Relaxed structures: CsRbPtH2

In CsRbPtH2, every Rb atom was replaced by Na or K. Each began in the structure of CsRbPtH2, and the atoms and the lattice relaxed within its symmetry.

CsRbPtH2 (R3m), relaxed in PBEsol (Quantum ESPRESSO):
{"group": "R3m", "cell": {"a": 5.297, "c": 17.761}, "sites": [["Cs", "3a", 0, 0, 0.003], ["H", "3a", 0, 0, 0.6487], ["H", "3a", 0, 0, 0.8356], ["Pt", "3a", 0, 0, 0.7425], ["Rb", "3a", 0, 0, 0.4907]]}

CsRbPtH2 (R3m), relaxed in LDA (GPAW):
{"group": "R3m", "cell": {"a": 5.212, "c": 17.349}, "sites": [["Cs", "3a", 0, 0, 0.9974], ["H", "3a", 0, 0, 0.1626], ["H", "3a", 0, 0, 0.3527], ["Pt", "3a", 0, 0, 0.2571], ["Rb", "3a", 0, 0, 0.5097]]}

CsRbPtH2 (R3m), relaxed in TM (VASP):
{"group": "R3m", "cell": {"a": 5.309, "c": 18.011}, "sites": [["Cs", "3a", 0, 0, 0.0002], ["H", "3a", 0, 0, 0.1646], ["H", "3a", 0, 0, 0.35], ["Pt", "3a", 0, 0, 0.2568], ["Rb", "3a", 0, 0, 0.5079]]}

CsRbPtH2 (R3m), relaxed in WC (SIESTA):
{"group": "R3m", "cell": {"a": 5.259, "c": 17.962}, "sites": [["Cs", "3a", 0, 0, 0.0013], ["H", "3a", 0, 0, 0.6498], ["H", "3a", 0, 0, 0.8353], ["Pt", "3a", 0, 0, 0.743], ["Rb", "3a", 0, 0, 0.4911]]}

CsNaPtH2 (R3m), unstable to distortion according to a learned potential, relaxed in PBEsol (Quantum ESPRESSO) (doubtful: two programs disagree under PBEsol):
{"group": "R3m", "cell": {"a": 4.848, "c": 19.599}, "sites": [["Cs", "3a", 0, 0, 0.9887], ["H", "3a", 0, 0, 0.6702], ["H", "3a", 0, 0, 0.8389], ["Na", "3a", 0, 0, 0.4677], ["Pt", "3a", 0, 0, 0.755]]}

CsNaPtH2 (R3m), unstable to distortion according to a learned potential, relaxed in r2SCAN (VASP) (doubtful: two programs disagree under PBEsol):
{"group": "R3m", "cell": {"a": 4.851, "c": 20.442}, "sites": [["Cs", "3a", 0, 0, 0.0154], ["H", "3a", 0, 0, 0.1622], ["H", "3a", 0, 0, 0.3238], ["Na", "3a", 0, 0, 0.5354], ["Pt", "3a", 0, 0, 0.2427]]}

CsNaPtH2 (R3m), unstable to distortion according to a learned potential, relaxed in LDA (GPAW):
{"group": "R3m", "cell": {"a": 4.759, "c": 19.253}, "sites": [["Cs", "3a", 0, 0, 0.9876], ["H", "3a", 0, 0, 0.6696], ["H", "3a", 0, 0, 0.8402], ["Na", "3a", 0, 0, 0.4677], ["Pt", "3a", 0, 0, 0.7554]]}

CsNaPtH2 (R3m), unstable to distortion according to a learned potential, relaxed in WC (SIESTA):
{"group": "R3m", "cell": {"a": 4.84, "c": 19.685}, "sites": [["Cs", "3a", 0, 0, 0.0113], ["H", "3a", 0, 0, 0.1609], ["H", "3a", 0, 0, 0.3296], ["Na", "3a", 0, 0, 0.5328], ["Pt", "3a", 0, 0, 0.2449]]}

CsKPtH2 (R3m), relaxed in PBEsol (Quantum ESPRESSO):
{"group": "R3m", "cell": {"a": 5.22, "c": 17.355}, "sites": [["Cs", "3a", 0, 0, 0.0039], ["H", "3a", 0, 0, 0.646], ["H", "3a", 0, 0, 0.8371], ["K", "3a", 0, 0, 0.491], ["Pt", "3a", 0, 0, 0.7425]]}

CsKPtH2 (R3m), relaxed in r2SCAN (VASP):
{"group": "R3m", "cell": {"a": 5.313, "c": 17.767}, "sites": [["Cs", "3a", 0, 0, 0.0008], ["H", "3a", 0, 0, 0.6494], ["H", "3a", 0, 0, 0.8363], ["K", "3a", 0, 0, 0.4901], ["Pt", "3a", 0, 0, 0.744]]}

CsKPtH2 (R3m), relaxed in LDA (GPAW):
{"group": "R3m", "cell": {"a": 5.142, "c": 16.983}, "sites": [["Cs", "3a", 0, 0, 0.0039], ["H", "3a", 0, 0, 0.6446], ["H", "3a", 0, 0, 0.8388], ["K", "3a", 0, 0, 0.4903], ["Pt", "3a", 0, 0, 0.7428]]}

CsKPtH2 (R3m), relaxed in TM (VASP):
{"group": "R3m", "cell": {"a": 5.227, "c": 17.708}, "sites": [["Cs", "3a", 0, 0, 0.0002], ["H", "3a", 0, 0, 0.1632], ["H", "3a", 0, 0, 0.3516], ["K", "3a", 0, 0, 0.5083], ["Pt", "3a", 0, 0, 0.2562]]}

CsKPtH2 (R3m), relaxed in WC (SIESTA):
{"group": "R3m", "cell": {"a": 5.189, "c": 17.644}, "sites": [["Cs", "3a", 0, 0, 0.0015], ["H", "3a", 0, 0, 0.6481], ["H", "3a", 0, 0, 0.8369], ["K", "3a", 0, 0, 0.4906], ["Pt", "3a", 0, 0, 0.7434]]}

CsKPtH2 (R3m), held on the lattice of CsRbPtH2, relaxed in HSE06 (VASP):
{"group": "R3m", "cell": {"a": 5.42, "c": 18.238}, "sites": [["Cs", "3a", 0, 0, 0], ["H", "3a", 0, 0, 0.6522], ["H", "3a", 0, 0, 0.8348], ["K", "3a", 0, 0, 0.4889], ["Pt", "3a", 0, 0, 0.7445]]}

CsKPtH2 (R3m), held on the lattice of CsRbPtH2, relaxed in PBEsol (Quantum ESPRESSO):
{"group": "R3m", "cell": {"a": 5.297, "c": 17.762}, "sites": [["Cs", "3a", 0, 0, 0.0042], ["H", "3a", 0, 0, 0.6484], ["H", "3a", 0, 0, 0.8355], ["K", "3a", 0, 0, 0.4896], ["Pt", "3a", 0, 0, 0.7428]]}

CsKPtH2 (R3m), held on the lattice of CsRbPtH2, relaxed in r2SCAN (VASP):
{"group": "R3m", "cell": {"a": 5.398, "c": 18.091}, "sites": [["Cs", "3a", 0, 0, 0.0013], ["H", "3a", 0, 0, 0.6513], ["H", "3a", 0, 0, 0.8351], ["K", "3a", 0, 0, 0.4887], ["Pt", "3a", 0, 0, 0.7442]]}

CsKPtH2 (R3m), held on the lattice of CsRbPtH2, relaxed in LDA (GPAW):
{"group": "R3m", "cell": {"a": 5.211, "c": 17.352}, "sites": [["Cs", "3a", 0, 0, 0.0041], ["H", "3a", 0, 0, 0.6467], ["H", "3a", 0, 0, 0.8372], ["K", "3a", 0, 0, 0.4894], ["Pt", "3a", 0, 0, 0.743]]}

CsKPtH2 (R3m), held on the lattice of CsRbPtH2, relaxed in TM (VASP):
{"group": "R3m", "cell": {"a": 5.309, "c": 18.014}, "sites": [["Cs", "3a", 0, 0, 0.9995], ["H", "3a", 0, 0, 0.1643], ["H", "3a", 0, 0, 0.3499], ["K", "3a", 0, 0, 0.5098], ["Pt", "3a", 0, 0, 0.256]]}

CsKPtH2 (R3m), held on the lattice of CsRbPtH2, relaxed in WC (SIESTA):
{"group": "R3m", "cell": {"a": 5.258, "c": 17.966}, "sites": [["Cs", "3a", 0, 0, 0.0022], ["H", "3a", 0, 0, 0.65], ["H", "3a", 0, 0, 0.8358], ["K", "3a", 0, 0, 0.4887], ["Pt", "3a", 0, 0, 0.7437]]}
